Relaxed structures: Mo3Al8

In Mo3Al8, one Mo atom in 9 (12-fold site) was replaced by Ti, Mn or Fe. All runs used one cell of 33 atoms, in which the atoms and the lattice relaxed.

Ti substituting for Mo (12-fold site) in Mo3Al8 (C2/m), 1 in 9, relaxed in r2SCAN:
{"group": "C2/m", "cell": {"a": 9.205, "b": 10.963, "c": 9.987, "beta": 101.31}, "sites": [["Al", "4i", 0.041, 0.5, 0.821], ["Al", "4i", 0.132, 0.5, 0.4584], ["Al", "4i", 0.1879, 0, 0.2759], ["Al", "4i", 0.2279, 0.5, 0.0899], ["Al", "8j", 0.0419, 0.1665, 0.8212], ["Al", "8j", 0.1317, 0.1682, 0.4578], ["Al", "8j", 0.1869, 0.3337, 0.276], ["Al", "8j", 0.2266, 0.1668, 0.0897], ["Mo", "4g", 0, 0.3343, 0], ["Mo", "4i", 0.0943, 0, 0.6544], ["Mo", "8j", 0.0925, 0.3329, 0.6567], ["Ti", "2a", 0, 0, 0]]}

Ti substituting for Mo (12-fold site) in Mo3Al8 (C2/m), 1 in 9, relaxed in PBEsol:
{"group": "C2/m", "cell": {"a": 9.195, "b": 10.926, "c": 9.98, "beta": 101.24}, "sites": [["Al", "4i", 0.0404, 0.5, 0.821], ["Al", "4i", 0.1319, 0.5, 0.4586], ["Al", "4i", 0.1876, 0, 0.276], ["Al", "4i", 0.228, 0.5, 0.09], ["Al", "8j", 0.0417, 0.1666, 0.8213], ["Al", "8j", 0.1314, 0.1678, 0.4581], ["Al", "8j", 0.1871, 0.3337, 0.2765], ["Al", "8j", 0.2268, 0.1668, 0.0898], ["Mo", "4g", 0, 0.3342, 0], ["Mo", "4i", 0.0939, 0, 0.6548], ["Mo", "8j", 0.0923, 0.333, 0.6566], ["Ti", "2a", 0, 0, 0]]}

Mn substituting for Mo (12-fold site) in Mo3Al8 (C2/m), 1 in 9, spin-polarized, relaxed in r2SCAN:
{"group": "C2/m", "cell": {"a": 9.145, "b": 10.914, "c": 10.015, "beta": 101.33}, "sites": [["Al", "4i", 0.0424, 0.5, 0.8211], ["Al", "4i", 0.1319, 0.5, 0.458], ["Al", "4i", 0.187, 0, 0.2796], ["Al", "4i", 0.2289, 0.5, 0.0914], ["Al", "8j", 0.0409, 0.1629, 0.8236], ["Al", "8j", 0.1314, 0.1691, 0.458], ["Al", "8j", 0.1856, 0.3333, 0.2759], ["Al", "8j", 0.2258, 0.1661, 0.0891], ["Mn", "2a", 0, 0, 0], ["Mo", "4g", 0, 0.336, 0], ["Mo", "4i", 0.096, 0, 0.654], ["Mo", "8j", 0.0946, 0.3327, 0.6596]]}

Mn substituting for Mo (12-fold site) in Mo3Al8 (C2/m), 1 in 9, spin-polarized, relaxed in PBEsol:
{"group": "C2/m", "cell": {"a": 9.124, "b": 10.857, "c": 10.004, "beta": 101.07}, "sites": [["Al", "4i", 0.0406, 0.5, 0.8207], ["Al", "4i", 0.1318, 0.5, 0.4581], ["Al", "4i", 0.1861, 0, 0.2794], ["Al", "4i", 0.2294, 0.5, 0.0912], ["Al", "8j", 0.0404, 0.1628, 0.8247], ["Al", "8j", 0.1313, 0.1675, 0.4583], ["Al", "8j", 0.1858, 0.333, 0.2768], ["Al", "8j", 0.2257, 0.1658, 0.0892], ["Mn", "2a", 0, 0, 0], ["Mo", "4g", 0, 0.3354, 0], ["Mo", "4i", 0.0956, 0, 0.6568], ["Mo", "8j", 0.0948, 0.3327, 0.6601]]}

Mn substituting for Mo (12-fold site) in Mo3Al8 (C2/m), 1 in 9, spin-polarized, relaxed in HSE06:
{"group": "C2/m", "cell": {"a": 9.166, "b": 10.885, "c": 10.033, "beta": 101.01}, "sites": [["Al", "4i", 0.0447, 0.5, 0.8226], ["Al", "4i", 0.1306, 0.5, 0.4577], ["Al", "4i", 0.1895, 0, 0.2844], ["Al", "4i", 0.2265, 0.5, 0.0912], ["Al", "8j", 0.0405, 0.1642, 0.8226], ["Al", "8j", 0.1303, 0.1688, 0.4595], ["Al", "8j", 0.1862, 0.3336, 0.2778], ["Al", "8j", 0.2274, 0.167, 0.0898], ["Mn", "2a", 0, 0, 0], ["Mo", "4g", 0, 0.3358, 0], ["Mo", "4i", 0.0966, 0, 0.6578], ["Mo", "8j", 0.0944, 0.3329, 0.6606]]}

Fe substituting for Mo (12-fold site) in Mo3Al8 (C2/m), 1 in 9, spin-polarized, relaxed in r2SCAN:
{"group": "C2/m", "cell": {"a": 9.13, "b": 10.884, "c": 10.041, "beta": 101.18}, "sites": [["Al", "4i", 0.0426, 0.5, 0.8211], ["Al", "4i", 0.132, 0.5, 0.4579], ["Al", "4i", 0.1863, 0, 0.2811], ["Al", "4i", 0.229, 0.5, 0.0916], ["Al", "8j", 0.0396, 0.1629, 0.8238], ["Al", "8j", 0.1314, 0.1678, 0.4584], ["Al", "8j", 0.1856, 0.3333, 0.277], ["Al", "8j", 0.2264, 0.166, 0.0893], ["Fe", "2a", 0, 0, 0], ["Mo", "4g", 0, 0.3358, 0], ["Mo", "4i", 0.0962, 0, 0.6573], ["Mo", "8j", 0.0954, 0.333, 0.6605]]}

Fe substituting for Mo (12-fold site) in Mo3Al8 (C2/m), 1 in 9, spin-polarized, relaxed in PBEsol:
{"group": "C2/m", "cell": {"a": 9.117, "b": 10.855, "c": 10.019, "beta": 101.1}, "sites": [["Al", "4i", 0.0419, 0.5, 0.8209], ["Al", "4i", 0.1318, 0.5, 0.458], ["Al", "4i", 0.1865, 0, 0.2814], ["Al", "4i", 0.229, 0.5, 0.0916], ["Al", "8j", 0.0397, 0.1622, 0.8249], ["Al", "8j", 0.1312, 0.1678, 0.4585], ["Al", "8j", 0.1856, 0.3331, 0.277], ["Al", "8j", 0.2263, 0.1659, 0.0894], ["Fe", "2a", 0, 0, 0], ["Mo", "4g", 0, 0.336, 0], ["Mo", "4i", 0.096, 0, 0.6569], ["Mo", "8j", 0.0952, 0.3327, 0.6603]]}

Fe substituting for Mo (12-fold site) in Mo3Al8 (C2/m), 1 in 9, spin-polarized, relaxed in HSE06:
{"group": "C2/m", "cell": {"a": 9.137, "b": 10.84, "c": 10.048, "beta": 100.92}, "sites": [["Al", "4i", 0.0437, 0.5, 0.8219], ["Al", "4i", 0.131, 0.5, 0.4582], ["Al", "4i", 0.1876, 0, 0.2828], ["Al", "4i", 0.2283, 0.5, 0.0915], ["Al", "8j", 0.0394, 0.1636, 0.823], ["Al", "8j", 0.1304, 0.1678, 0.4591], ["Al", "8j", 0.1865, 0.3335, 0.2783], ["Al", "8j", 0.2273, 0.1663, 0.0897], ["Fe", "2a", 0, 0, 0], ["Mo", "4g", 0, 0.3354, 0], ["Mo", "4i", 0.096, 0, 0.6587], ["Mo", "8j", 0.0952, 0.3332, 0.6611]]}
